Relaxed structures: Se2F

The amount of Cl in Se2F was varied, by putting it in place of one Se atom (site 4 of 4) in cells of 36, 24 and 12 atoms. In each cell the atoms and the lattice relaxed.

Se2F (P1), relaxed in rVV10:
6
Lattice="4.8244 -0.2327 0.1473 -1.9644 5.1771 -0.1552 -0.7051 -2.7836 5.5571" pbc="T T T"
Se 1.287 1.543 0.823
Se 2.619 0.009 2.223
F -2.002 3.333 2.313
Se -1.119 1.99 3.411
F -0.244 0.55 4.439
Se 2.009 2.097 5.458

Cl substituting for Se (site 4 of 4) in Se2F (P1), 4.17% Cl, spin-polarized, relaxed in r2SCAN+D3(BJ):
36
Lattice="-9.6347 0.3697 -0.2788 -3.6442 -7.7826 5.4593 -4.5571 7.6516 5.2999" pbc="T T T"
Cl -7.272 0.161 1.788
F -10.004 -1.554 2.208
Se -2.293 0.406 2.209
F -6.843 3.399 2.195
F -4.578 -1.704 2.33
F -2.071 3.385 2.373
Se -10.721 2.463 3.078
Se -8.963 -2.782 3.207
Se -3.847 -3.057 3.419
Se -5.762 2.442 3.409
F -9.911 0.979 3.946
F -7.037 5.873 4.015
F -12.035 6.086 3.962
F -8.073 -4.183 4.128
F -3.221 -4.561 4.453
F -4.778 1.204 4.545
Se -10.463 -2.48 5.127
Se -7.447 2.491 5.06
Se -12.146 2.878 5.065
Se -5.475 -2.536 5.204
Se -13.858 -0.532 5.922
Se -11.992 -6.135 5.983
Se -9.126 -0.834 6
Se -6.196 4.128 6.101
Se -10.851 4.467 6.06
Se -7.255 -5.983 6.209
Se -14.544 3.106 7.276
Se -7.79 -2.288 7.366
Se -12.67 -2.022 7.406
Se -9.646 2.974 7.51
F -12.291 0.96 7.6
F -7.629 0.697 7.659
Se -11.423 -0.391 8.589
Se -6.78 -0.624 8.733
Se -8.401 -0.224 10.539
Se -12.939 -0.023 10.47

Cl substituting for Se (site 4 of 4) in Se2F (P1), 4.17% Cl, spin-polarized, relaxed in rVV10:
36
Lattice="-9.6685 0.37 -0.3744 -3.5996 -7.7257 5.4299 -4.5218 7.6263 5.3013" pbc="T T T"
Cl -7.301 0.129 1.71
F -10.079 -1.517 2.098
F -6.886 3.389 2.085
F -4.397 -1.69 2.168
Se -2.284 0.36 2.19
Se -10.708 2.479 2.97
Se -8.977 -2.734 3.151
Se -5.759 2.425 3.322
Se -3.768 -3.077 3.357
F -9.82 1.011 3.911
F -11.87 6.138 3.904
F -6.975 5.837 4.057
F -12.76 -4.182 4.182
F -7.945 -4.055 4.166
F -4.641 1.195 4.496
Se -7.47 2.422 5.035
Se -12.215 2.923 5.015
Se -10.577 -2.465 5.107
Se -5.512 -2.459 5.151
Se -12.007 -6.061 5.838
Se -13.849 -0.458 5.784
Se -9.134 -0.81 5.94
Se -10.836 4.5 6.024
Se -6.162 4.077 6.094
Se -7.236 -5.909 6.155
Se -14.464 3.028 7.161
Se -7.706 -2.307 7.262
Se -12.669 -2.041 7.286
F -12.227 1.02 7.474
Se -9.634 2.906 7.458
F -7.654 0.772 7.627
F -5.636 -4.3 7.718
Se -11.386 -0.379 8.528
Se -6.729 -0.572 8.712
Se -12.99 0.033 10.416
Se -8.434 -0.229 10.583

Cl substituting for Se (site 4 of 4) in Se2F (P1), 6.25% Cl, spin-polarized, relaxed in r2SCAN+D3(BJ):
24
Lattice="-5.6431 -2.5741 5.4017 6.7824 -5.2853 0.2373 0.3031 7.3728 5.4742" pbc="T T T"
Se 3.169 -3.556 1.039
Cl 2.478 -0.089 2.11
Se 4.507 -4.98 2.419
F -0.208 -1.859 2.515
F 4.679 -1.997 2.645
Se -1.139 2.001 3.412
Se 0.788 -3.134 3.489
F -0.327 0.555 4.326
F 1.68 -4.561 4.394
F 4.877 0.703 4.677
Se -0.705 -2.886 5.388
Se 2.309 2.148 5.415
Se 4.13 -2.903 5.566
Se -4.228 -1.183 6.226
Se -1.336 3.977 6.294
Se 0.479 -1.223 6.421
Se 1.843 -2.646 7.799
Se -0.06 2.538 7.767
F 2.023 0.338 7.994
F -2.733 0.614 7.981
Se -3.869 4.337 8.832
Se -1.687 -0.464 9.123
F -3.132 2.909 9.825
Se 1.37 -0.46 10.936

Cl substituting for Se (site 4 of 4) in Se2F (P1), 6.25% Cl, spin-polarized, relaxed in rVV10:
24
Lattice="-5.6002 -2.5586 5.3937 6.7648 -5.1601 0.3169 0.4157 7.2649 5.5557" pbc="T T T"
Se 3.111 -3.436 1.14
Cl 2.454 -0.104 2.113
Se 4.522 -4.923 2.453
F -0.235 -1.78 2.503
F 4.707 -1.876 2.713
Se -1.065 1.969 3.436
Se 0.811 -3.071 3.512
F -0.14 0.568 4.42
F 1.871 -4.421 4.505
F 5.094 0.655 4.792
Se -0.722 -2.847 5.471
Se 2.392 2.104 5.525
Se 4.088 -2.816 5.731
Se -4.206 -1.118 6.197
Se -1.261 3.924 6.377
Se 0.531 -1.185 6.532
Se 1.948 -2.667 7.887
Se -0.004 2.424 7.909
F -2.638 0.617 7.985
F 2.101 0.402 8.08
Se -3.739 4.259 8.891
Se -1.564 -0.507 9.166
F -2.886 2.889 9.962
Se 1.389 -0.4 11.134

Cl substituting for Se (site 4 of 4) in Se2F (P1), 12.5% Cl, spin-polarized, relaxed in r2SCAN+D3(BJ):
12
Lattice="3.5775 4.769 0.0187 2.7547 -2.045 -5.2673 -4.4749 2.4658 -5.5686" pbc="T T T"
F 1.747 3.765 -8.336
Se -3.206 1.725 -7.482
Se 3.004 2.917 -7.25
F 4.349 1.881 -6.176
F 0.54 5.182 -6.117
Se 1.391 2.111 -5.775
Se 2.86 -1.377 -5.539
Se -2.487 4.146 -5.13
Se 2.058 3.76 -4.268
Cl -1.678 2.632 -3.675
F 0.854 0.498 -3.29
Se 3.398 2.42 -2.902

Cl substituting for Se (site 4 of 4) in Se2F (P1), 12.5% Cl, spin-polarized, relaxed in rVV10:
12
Lattice="3.3976 4.7354 0.1628 2.6238 -2.1949 -5.3996 -4.5027 2.4704 -5.7659" pbc="T T T"
Se -0.102 1.908 -10.522
F 1.426 3.446 -8.508
Se -3.23 1.936 -7.779
Se 2.695 2.588 -7.375
F 0.858 5.335 -6.422
F 4.078 1.466 -6.284
Se 1.089 1.982 -5.712
Se 2.576 -1.75 -5.533
Se 1.966 3.739 -4.373
Cl -1.816 2.565 -3.693
F 0.378 0.714 -3.238
Se 3.468 2.404 -3.035
